Relaxed structures: HfP

Films of HfP with (11-20) faces were cut to different thicknesses. Each has the bulk's composition, and bare surfaces. The in-plane lattice was held at the bulk's, and all atoms relaxed.

HfP (P63/mmc), relaxed in r2SCAN+D3(BJ):
{"group": "P6_3/mmc", "cell": {"a": 3.647, "c": 12.308}, "sites": [["Hf", "4f", "1/3", "2/3", 0.1162], ["P", "2a", 0, 0, 0], ["P", "2d", "1/3", "2/3", 0.75]]}

The (11-20) surface of HfP (P63/mmc), 3.6 Å film, relaxed in r2SCAN:
16
Lattice="12.3584 0 0 0 6.3462 0 0 0 14.8128" pbc="T T F"
P 3.09 0.137 6.204
P 0 3.173 6.2
P 6.179 3.173 6.2
P 9.269 6.209 6.204
Hf 7.722 1.518 7.325
Hf 10.815 1.518 7.325
Hf 1.543 4.828 7.325
Hf 4.636 4.828 7.325
Hf 1.543 1.655 7.488
Hf 4.636 1.655 7.488
Hf 7.722 4.691 7.488
Hf 10.815 4.691 7.488
P 0 0 8.613
P 6.179 0 8.613
P 9.269 3.036 8.609
P 3.09 3.31 8.609

The (11-20) surface of HfP (P63/mmc), 3.6 Å film, relaxed in PBEsol:
16
Lattice="12.3019 0 0 0 6.2814 0 0 0 14.8128" pbc="T T F"
P 3.075 0.315 6.218
P 0 3.141 6.197
P 6.151 3.141 6.197
P 9.226 5.967 6.218
Hf 7.68 1.412 7.222
Hf 10.773 1.412 7.222
Hf 1.529 4.869 7.222
Hf 4.622 4.869 7.222
Hf 1.529 1.728 7.591
Hf 4.622 1.728 7.591
Hf 7.68 4.553 7.591
Hf 10.773 4.553 7.591
P 0 0 8.616
P 6.151 0 8.616
P 9.226 2.826 8.595
P 3.075 3.455 8.595

The (11-20) surface of HfP (P63/mmc), 5.4 Å film, relaxed in r2SCAN:
24
Lattice="12.3584 0 0 0 6.3462 0 0 0 16.6256" pbc="T T F"
P 0 3.173 6.315
P 6.179 3.173 6.315
P 3.09 0.79 6.436
P 9.269 5.556 6.436
Hf 7.635 1.153 6.74
Hf 10.903 1.153 6.74
Hf 1.455 5.193 6.74
Hf 4.724 5.193 6.74
P 0 0 8.313
P 6.179 0 8.313
Hf 1.492 1.987 8.313
Hf 4.688 1.987 8.313
P 9.269 2.267 8.313
P 3.09 4.079 8.313
Hf 7.671 4.359 8.313
Hf 10.867 4.359 8.313
Hf 7.635 1.153 9.886
Hf 10.903 1.153 9.886
Hf 1.455 5.193 9.886
Hf 4.724 5.193 9.886
P 3.09 0.79 10.189
P 9.269 5.556 10.189
P 0 3.173 10.31
P 6.179 3.173 10.31

The (11-20) surface of HfP (P63/mmc), 5.4 Å film, relaxed in PBEsol:
24
Lattice="12.3019 0 0 0 6.2814 0 0 0 16.6256" pbc="T T F"
P 0 3.141 6.312
P 6.151 3.141 6.312
P 3.075 0.812 6.479
P 9.226 5.469 6.479
Hf 7.596 1.124 6.734
Hf 10.857 1.124 6.734
Hf 1.445 5.158 6.734
Hf 4.706 5.158 6.734
P 0 0 8.313
P 6.151 0 8.313
Hf 1.473 1.995 8.313
Hf 4.678 1.995 8.313
P 9.226 2.214 8.313
P 3.075 4.067 8.313
Hf 7.624 4.287 8.313
Hf 10.829 4.287 8.313
Hf 7.596 1.124 9.892
Hf 10.857 1.124 9.892
Hf 1.445 5.158 9.892
Hf 4.706 5.158 9.892
P 3.075 0.812 10.147
P 9.226 5.469 10.147
P 0 3.141 10.313
P 6.151 3.141 10.313

The (11-20) surface of HfP (P63/mmc), 7.3 Å film, relaxed in r2SCAN:
32
Lattice="12.3584 0 0 0 6.3462 0 0 0 18.4385" pbc="T T F"
P 0 3.173 6.249
P 6.179 3.173 6.249
P 3.09 0.756 6.444
P 9.269 5.59 6.444
Hf 7.619 1.148 6.826
Hf 10.919 1.148 6.826
Hf 1.44 5.199 6.826
Hf 4.74 5.199 6.826
Hf 1.474 2.053 8.153
Hf 4.705 2.053 8.153
Hf 7.653 4.293 8.153
Hf 10.884 4.293 8.153
P 9.269 2.207 8.373
P 3.09 4.139 8.373
P 0 0 8.45
P 6.179 0 8.45
P 0 3.173 9.988
P 6.179 3.173 9.988
P 3.09 0.966 10.066
P 9.269 5.38 10.066
Hf 7.653 1.12 10.285
Hf 10.884 1.12 10.285
Hf 1.474 5.226 10.285
Hf 4.705 5.226 10.285
Hf 1.44 2.025 11.613
Hf 4.74 2.025 11.613
Hf 7.619 4.321 11.613
Hf 10.919 4.321 11.613
P 9.269 2.417 11.995
P 3.09 3.93 11.995
P 0 0 12.19
P 6.179 0 12.19

The (11-20) surface of HfP (P63/mmc), 7.3 Å film, relaxed in PBEsol:
32
Lattice="12.3019 0 0 0 6.2814 0 0 0 18.4385" pbc="T T F"
P 0 3.141 6.254
P 6.151 3.141 6.254
P 3.075 0.772 6.491
P 9.226 5.509 6.491
Hf 7.581 1.124 6.838
Hf 10.872 1.124 6.838
Hf 1.43 5.157 6.838
Hf 4.721 5.157 6.838
Hf 1.461 2.048 8.164
Hf 4.69 2.048 8.164
Hf 7.612 4.233 8.164
Hf 10.841 4.233 8.164
P 9.226 2.168 8.396
P 3.075 4.113 8.396
P 0 0 8.465
P 6.151 0 8.465
P 3.075 0.973 10.043
P 0 3.141 9.973
P 6.151 3.141 9.973
P 9.226 5.309 10.043
Hf 7.612 1.093 10.274
Hf 10.841 1.093 10.274
Hf 1.461 5.189 10.274
Hf 4.69 5.189 10.274
Hf 1.43 2.016 11.601
Hf 4.721 2.016 11.601
Hf 7.581 4.265 11.601
Hf 10.872 4.265 11.601
P 9.226 2.368 11.948
P 3.075 3.913 11.948
P 0 0 12.184
P 6.151 0 12.184

The (11-20) surface of HfP (P63/mmc), 9.1 Å film, relaxed in r2SCAN:
40
Lattice="12.3584 0 0 0 6.3462 0 0 0 20.2513" pbc="T T F"
P 0 3.173 6.273
P 6.179 3.173 6.273
P 3.09 0.812 6.422
P 9.269 5.534 6.422
Hf 7.67 1.162 6.758
Hf 10.868 1.162 6.758
Hf 1.49 5.184 6.758
Hf 4.689 5.184 6.758
Hf 1.479 2.023 8.174
Hf 4.7 2.023 8.174
Hf 7.659 4.323 8.174
Hf 10.879 4.323 8.174
P 0 0 8.312
P 6.179 0 8.312
P 9.269 2.222 8.373
P 3.09 4.124 8.373
P 3.09 1.041 10.126
Hf 7.613 1.048 10.126
Hf 10.925 1.048 10.126
P 0 3.173 10.126
P 6.179 3.173 10.126
Hf 1.434 5.298 10.126
Hf 4.746 5.298 10.126
P 9.269 5.305 10.126
P 0 0 11.939
P 6.179 0 11.939
P 9.269 2.222 11.878
P 3.09 4.124 11.878
Hf 1.479 2.023 12.078
Hf 4.7 2.023 12.078
Hf 7.659 4.323 12.078
Hf 10.879 4.323 12.078
Hf 7.67 1.162 13.493
Hf 10.868 1.162 13.493
Hf 1.49 5.184 13.493
Hf 4.689 5.184 13.493
P 3.09 0.812 13.829
P 9.269 5.534 13.829
P 0 3.173 13.978
P 6.179 3.173 13.978

The (11-20) surface of HfP (P63/mmc), 9.1 Å film, relaxed in PBEsol:
40
Lattice="12.3019 0 0 0 6.2814 0 0 0 20.2513" pbc="T T F"
P 0 3.141 6.292
P 6.151 3.141 6.292
P 3.075 0.829 6.481
P 9.226 5.452 6.481
Hf 7.634 1.139 6.775
Hf 10.819 1.139 6.775
Hf 1.483 5.142 6.775
Hf 4.668 5.142 6.775
Hf 1.46 2.028 8.211
Hf 4.691 2.028 8.211
Hf 7.611 4.253 8.211
Hf 10.842 4.253 8.211
P 0 0 8.329
P 6.151 0 8.329
P 9.226 2.184 8.398
P 3.075 4.097 8.398
P 3.075 1.049 10.126
Hf 7.575 1.033 10.126
Hf 10.878 1.033 10.126
P 0 3.141 10.126
P 6.151 3.141 10.126
Hf 1.424 5.248 10.126
Hf 4.727 5.248 10.126
P 9.226 5.232 10.126
P 0 0 11.923
P 6.151 0 11.923
P 9.226 2.184 11.854
P 3.075 4.097 11.854
Hf 1.46 2.028 12.04
Hf 4.691 2.028 12.04
Hf 7.611 4.253 12.04
Hf 10.842 4.253 12.04
Hf 7.634 1.139 13.477
Hf 10.819 1.139 13.477
Hf 1.483 5.142 13.477
Hf 4.668 5.142 13.477
P 3.075 0.829 13.77
P 9.226 5.452 13.77
P 0 3.141 13.96
P 6.151 3.141 13.96

The (11-20) surface of HfP (P63/mmc), 9.1 Å film, relaxed in r2SCAN+D3(BJ):
40
Lattice="12.3054 0 0 0 6.3171 0 0 0 20.2513" pbc="T T F"
P 0 3.159 6.271
P 6.153 3.159 6.271
P 3.076 0.823 6.425
P 9.229 5.494 6.425
Hf 7.635 1.151 6.755
Hf 10.823 1.151 6.755
Hf 1.483 5.167 6.755
Hf 4.67 5.167 6.755
Hf 1.471 2.023 8.18
Hf 4.682 2.023 8.18
Hf 7.623 4.295 8.18
Hf 10.835 4.295 8.18
P 0 0 8.316
P 6.153 0 8.316
P 9.229 2.202 8.377
P 3.076 4.115 8.377
P 3.076 1.046 10.126
Hf 7.579 1.039 10.126
Hf 10.879 1.039 10.126
P 0 3.159 10.126
P 6.153 3.159 10.126
Hf 1.427 5.278 10.126
Hf 4.726 5.278 10.126
P 9.229 5.272 10.126
P 0 0 11.935
P 6.153 0 11.935
P 9.229 2.202 11.875
P 3.076 4.115 11.875
Hf 1.471 2.023 12.071
Hf 4.682 2.023 12.071
Hf 7.623 4.295 12.071
Hf 10.835 4.295 12.071
Hf 7.635 1.151 13.496
Hf 10.823 1.151 13.496
Hf 1.483 5.167 13.496
Hf 4.67 5.167 13.496
P 3.076 0.823 13.826
P 9.229 5.494 13.826
P 0 3.159 13.981
P 6.153 3.159 13.981
